Computed properties of LiAgAl2 (P4/mmm)

LiAgAl2 was modelled from PdAgAl2 (P4/mmm) by replacing Pd by Li.

We optimised the atoms and lattice with plane-wave r2SCAN in our DFT code, keeping the symmetry. For comparison we relaxed it with PBEsol (our DFT code).

Computing times, on virtual CPUs of a shared AMD EPYC server
Method | k-points | One run
r2SCAN (our DFT code) | 12×12×6 | 34 s on 1 CPU
PBEsol (our DFT code) | 12×12×6 | 19 s on 1 CPU
SCAN (VASP) | 12×12×6 | not given
v2-sregTM (VASP) | 12×12×6 | not given
HSEsol (our DFT code) | 10×10×5 | 57 s on 2 CPUs
HSE06 (our DFT code) | 10×10×5 | 56 s on 2 CPUs
One run is the wall time to compute the 4-atom cell from scratch, at fixed geometry with those k-points, plus any analysis of its bands, orbitals and charges, which differs between methods.

A machine-learned potential finds that this structure, once disturbed, distorts and gains at least 47 meV per atom. The plasma energy is the unscreened one, from the bands' slopes on the Fermi surface, which was sampled on a fine grid of its own, and not on the k-mesh. It is not the plasmon's energy, which is shifted by transitions between bands. Among metals that have been measured, Drude fits to optical data mostly come within 10% of such values for simple and noble metals. They are up to about 40% lower for transition metals and their compounds, and lower still for strongly correlated ones. The mean over directions is a root mean square. The product ρλ of resistivity and mean free path follows from the Fermi surface alone, which was sampled on a fine grid of its own, and not on the k-mesh. It assumes one mean free path λ for all electrons, and gives neither ρ nor λ by itself. The smaller it is, the less resistivity a thin film's or wire's surfaces add. As a guide to real films it is rough: among metals that have been measured, fits to resistivity against thickness match it for some, and are larger for most, at times tenfold. The mean over directions is a harmonic one, and can be far from the value in any one direction: here the values in the basal plane and along c differ by a factor of up to 1.6.

{"space_group": "P4/mmm (No. 123)", "abc_angstrom": [3.251, 3.251, 5.914], "angles": [90, 90, 90], "sites": [["Al", "2h", 0.5, 0.5, 0.2378], ["Li", "1a", 0, 0, 0], ["Ag", "1b", 0, 0, 0.5]]}

Property | Method and value
Formation energy (eV/atom) | r2SCAN gives −0.042, PBEsol gives −0.085
Volume per atom (Å³) | r2SCAN gives 15.63, PBEsol gives 15.50
Drude plasma energy (mean over directions), in eV | r2SCAN gives 6.20, PBEsol gives 6.09
Resistivity times mean free path, ρλ (mean over directions), in 10⁻¹⁶ Ω m² | r2SCAN gives 12.9, PBEsol gives 12.6

It has no band gap in r2SCAN, and the states at the Fermi level are mainly Al p and Al s. It has none in HSEsol or HSE06 either.

At 0 K, PBEsol finds it unstable against strain.